Magnetic moments of Sc4Co4Ge5Si2 (I4/mmm)

The starting structure is that of Co4Hf4Ge7 (I4/mmm), with the Ge on one of its sites replaced by Si, and Hf replaced by Sc.

VASP relaxed the atoms and the lattice in PBE, with PBE PAW potentials (Si, Sc_sv, Co, Ge_d), a 520 eV cutoff, Gaussian smearing of 0.1 eV and 5×5×5 k-points along the computed cell's own vectors. The spins are collinear and spin–orbit coupling is left out, so no moment has an orbital part. An atom's moment is the part within a sphere round it, so the atoms' moments needn't add up to the cell's.

Computing times, on virtual CPUs of a shared Intel Xeon server
Method | k-points | Work | Runs | Total CPU time
PBE (VASP) | 5×5×5 | 1 cell of 30 atoms, relaxed | 4 | 9 h
A total includes any relaxation, mostly from another method's geometry, and further runs for band edges, spin states, other properties or references, whose cells and meshes can differ.

The PBE formation energy is against the pure elements, each relaxed by the same method, and has no fitted corrections. In a test on known compounds, such values lay typically 0.05 eV per atom from measured enthalpies, and over 0.18 in one case of ten. It doesn't show whether the crystal is stable against other compounds.

The crystal is tetragonal, I4/mmm (No. 139), with a = 13.143 Å, c = 5.190 Å. These and the sites are of the conventional cell, and the computed one has 30 atoms.

Element | Site | Position | Spin moment in PBE (μB)
Si | 8j | 0.0898, 1/2, 0 | 0.00
Sc | 8h | 0.1397, 0.1397, 0 | 0.00
Sc | 8j | 0, 0.1981, 1/2 | 0.00
Co | 16k | 0.1448, 0.3552, 1/4 | 0.00
Ge | 8h | 0.2922, 0.2922, 0 | 0.00
Ge | 8i | 0, 0.2944, 0 | 0.00
Ge | 4e | 0, 0, 0.2503 | 0.00

Net spin moment of the 30-atom cell: PBE gives 0.00 μB
Formation energy: PBE gives −0.672 eV/atom
Volume: PBE gives 14.94 Å³ per atom

In PBE the state given has no atom with a moment of 0.1 μB or more, and no gap or one of under 0.1 eV. Its spins started with sizes of 2.5 μB on Co. The crystal was first relaxed from a start with parallel spins, and two other patterns of signs were then tried at that geometry. Both ended with much the same moments as the first. An order that wasn't tried may lie lower. The relaxation kept the symmetry of the atoms and their starting spins. Any distortions of under 0.02 Å were then averaged out.